Relaxed structures: ScIn4N5

Films of ScIn4N5 with (100) faces were cut to different thicknesses. Each has the bulk's composition, and bare surfaces. Indices refer to the conventional cell of the ordered crystal (I4/m). On the cubic axes of the simpler crystal in which Sc and In aren't told apart, (100) is of the type {310}. The in-plane lattice was held at the bulk's, and all atoms relaxed.

ScIn4N5 (I4/m), relaxed in PBEsol (VASP):
{"group": "I4/m", "cell": {"a": 7.288, "c": 4.642}, "sites": [["In", "8h", 0.0976, 0.7007, 0.5], ["N", "2b", 0, 0, 0.5], ["N", "8h", 0.0981, 0.7039, 0], ["Sc", "2a", 0, 0, 0]]}

The (100) surface of ScIn4N5 (I4/m), 3.6 Å film, relaxed in r2SCAN (VASP):
10
Lattice="7.3171 0 0 0 4.6541 0 0 0 15.9714" pbc="T T F"
N 7.315 0 6.386
In 7.315 2.327 6.368
In 1.557 0 7.984
N 3.659 0 7.986
In 5.76 0 7.988
N 1.557 2.327 7.984
Sc 3.659 2.327 7.986
N 5.76 2.327 7.988
N 0.002 0 9.586
In 0.002 2.327 9.603

The (100) surface of ScIn4N5 (I4/m), 3.6 Å film, relaxed in PBEsol (VASP):
10
Lattice="7.2879 0 0 0 4.642 0 0 0 15.9714" pbc="T T F"
N 7.286 0 6.388
In 7.286 2.321 6.375
In 1.55 0 7.984
N 3.644 0 7.986
In 5.738 0 7.987
N 1.555 2.321 7.984
Sc 3.644 2.321 7.986
N 5.733 2.321 7.987
N 0.001 0 9.584
In 0.002 2.321 9.597

The (100) surface of ScIn4N5 (I4/m), 7.3 Å film, relaxed in r2SCAN (VASP):
20
Lattice="7.3171 0 0 0 4.6541 0 0 0 19.6154" pbc="T T F"
N -0.001 0 6.016
In 0 2.327 6.022
In 1.598 0 7.565
In 5.721 0 7.567
N 1.616 2.327 7.572
N 5.702 2.327 7.574
N 3.659 0 8.275
Sc 3.659 2.327 8.329
N 0.001 0 9.187
In 0.002 2.327 9.15
N 3.657 2.327 10.429
In 3.657 0 10.465
Sc 0 0 11.286
N 0 2.327 11.34
N 2.043 0 12.043
N 5.274 0 12.041
In 5.255 2.327 12.048
In 2.061 2.327 12.05
In 3.659 0 13.593
N 3.659 2.327 13.599

The (100) surface of ScIn4N5 (I4/m), 7.3 Å film, relaxed in PBEsol (VASP):
20
Lattice="7.2879 0 0 0 4.642 0 0 0 19.6154" pbc="T T F"
N 0 0 6.029
In 0 2.321 6.029
In 1.59 0 7.575
In 5.7 0 7.577
N 1.614 2.321 7.582
N 5.676 2.321 7.583
N 3.645 0 8.274
Sc 3.645 2.321 8.338
N 0.001 0 9.191
In 0.002 2.321 9.155
N 3.643 2.321 10.424
In 3.642 0 10.46
Sc 7.287 0 11.277
N -0.001 2.321 11.341
N 2.03 0 12.034
N 5.256 0 12.033
In 2.054 2.321 12.04
In 5.232 2.321 12.039
In 3.643 0 13.586
N 3.643 2.321 13.586

The (100) surface of ScIn4N5 (I4/m), 10.9 Å film, relaxed in r2SCAN (VASP):
30
Lattice="7.3171 0 0 0 4.6541 0 0 0 23.2593" pbc="T T F"
N 0.438 0 6.498
In 0.457 2.327 6.477
In 5.732 0 7.303
N 5.752 2.327 7.32
N 3.686 0 8.042
Sc 3.749 2.327 8.132
In 1.504 0 8.5
N 1.516 2.327 8.534
In 6.634 2.327 9.437
N 6.612 0 9.494
In 4.381 0 10.198
N 4.352 2.327 10.181
N 2.16 0 10.882
In 2.174 2.327 10.887
Sc 0 0 11.63
N 0 2.327 11.63
N 5.157 0 12.378
In 5.144 2.327 12.372
In 2.936 0 13.061
N 2.965 2.327 13.079
N 0.705 0 13.765
In 0.683 2.327 13.822
N 5.801 2.327 14.725
In 5.814 0 14.759
Sc 3.568 2.327 15.127
N 3.631 0 15.218
N 1.565 2.327 15.939
In 1.585 0 15.956
N 6.879 0 16.761
In 6.86 2.327 16.782

The (100) surface of ScIn4N5 (I4/m), 10.9 Å film, relaxed in PBEsol (VASP):
30
Lattice="7.2879 0 0 0 4.642 0 0 0 23.2593" pbc="T T F"
N 0.433 0 6.506
In 0.457 2.321 6.478
In 5.709 0 7.319
N 5.722 2.321 7.328
N 3.669 0 8.054
Sc 3.736 2.321 8.157
In 1.492 0 8.503
N 1.517 2.321 8.536
In 6.614 2.321 9.438
N 6.589 0 9.501
In 4.359 0 10.202
N 4.334 2.321 10.187
N 2.146 0 10.885
In 2.161 2.321 10.892
Sc 0 0 11.63
N 0 2.321 11.63
N 5.141 0 12.374
In 5.127 2.321 12.367
In 2.929 0 13.057
N 2.954 2.321 13.072
N 0.699 0 13.758
In 0.674 2.321 13.822
N 5.771 2.321 14.723
In 5.796 0 14.756
Sc 3.552 2.321 15.102
N 3.619 0 15.205
In 1.579 0 15.94
N 1.566 2.321 15.931
N 6.855 0 16.754
In 6.831 2.321 16.781

The (100) surface of ScIn4N5 (I4/m), 14.6 Å film, relaxed in r2SCAN (VASP):
40
Lattice="7.3171 0 0 0 4.6541 0 0 0 26.9033" pbc="T T F"
N 0.424 0 6.475
In 0.445 2.327 6.458
In 5.721 0 7.285
N 5.741 2.327 7.308
N 3.678 0 8.03
Sc 3.736 2.327 8.123
In 1.498 0 8.47
N 1.509 2.327 8.502
In 6.633 2.327 9.421
N 6.601 0 9.48
In 4.364 0 10.182
N 4.339 2.327 10.171
N 2.156 0 10.881
In 2.175 2.327 10.907
Sc 0.021 0 11.56
N 0.001 2.327 11.595
N 5.135 0 12.355
In 5.123 2.327 12.362
In 2.929 0 13.087
N 2.935 2.327 13.111
N 0.724 0 13.792
In 0.73 2.327 13.816
In 5.853 0 14.541
N 5.84 2.327 14.548
N 3.657 0 15.309
Sc 3.637 2.327 15.343
In 1.483 0 15.996
N 1.503 2.327 16.022
N 6.637 0 16.732
In 6.612 2.327 16.721
N 4.374 2.327 17.423
In 4.343 0 17.482
N 2.149 0 18.401
In 2.16 2.327 18.433
Sc 7.24 0 18.781
N 7.297 2.327 18.874
N 5.235 0 19.595
In 5.255 2.327 19.619
In 3.214 0 20.446
N 3.235 2.327 20.428

The (100) surface of ScIn4N5 (I4/m), 14.6 Å film, relaxed in PBEsol (VASP):
40
Lattice="7.2879 0 0 0 4.642 0 0 0 26.9033" pbc="T T F"
N 0.422 0 6.501
In 0.446 2.321 6.485
In 5.699 0 7.314
N 5.714 2.321 7.33
N 3.662 0 8.05
Sc 3.727 2.321 8.158
In 1.492 0 8.489
N 1.511 2.321 8.521
In 6.612 2.321 9.435
N 6.575 0 9.501
In 4.343 0 10.194
N 4.321 2.321 10.187
N 2.141 0 10.89
In 2.163 2.321 10.92
Sc 0.02 0 11.567
N 7.287 2.321 11.604
N 5.118 0 12.359
In 5.104 2.321 12.364
In 2.919 0 13.088
N 2.923 2.321 13.115
N 0.721 0 13.788
In 0.725 2.321 13.815
In 5.828 0 14.539
N 5.814 2.321 14.544
N 3.645 0 15.3
Sc 3.623 2.321 15.337
In 1.481 0 15.984
N 1.503 2.321 16.013
N 6.611 0 16.716
In 6.589 2.321 16.71
N 4.357 2.321 17.402
In 4.32 0 17.469
N 2.133 0 18.382
In 2.152 2.321 18.414
Sc 7.205 0 18.746
N 7.27 2.321 18.854
N 5.218 0 19.573
In 5.233 2.321 19.589
In 3.198 0 20.419
N 3.222 2.321 20.402
